Relaxed structures: CrFeCo4Al2

In CrFeCo4Al2, every Cr atom was replaced by Mo or W. Each began in the structure of CrFeCo4Al2, and the atoms and the lattice relaxed within its symmetry.

MoFeCo4Al2 (R-3m), spin-polarized, relaxed in PBEsol (VASP):
{"group": "R-3m", "cell": {"a": 4.056, "c": 19.832}, "sites": [["Al", "6c", 0, 0, 0.2488], ["Co", "6c", 0, 0, 0.1262], ["Co", "6c", 0, 0, 0.3769], ["Fe", "3b", 0, 0, 0.5], ["Mo", "3a", 0, 0, 0]]}

WFeCo4Al2 (R-3m), spin-polarized, relaxed in PBEsol (VASP):
{"group": "R-3m", "cell": {"a": 4.061, "c": 19.846}, "sites": [["Al", "6c", 0, 0, 0.2483], ["Co", "6c", 0, 0, 0.1257], ["Co", "6c", 0, 0, 0.3763], ["Fe", "3b", 0, 0, 0.5], ["W", "3a", 0, 0, 0]]}
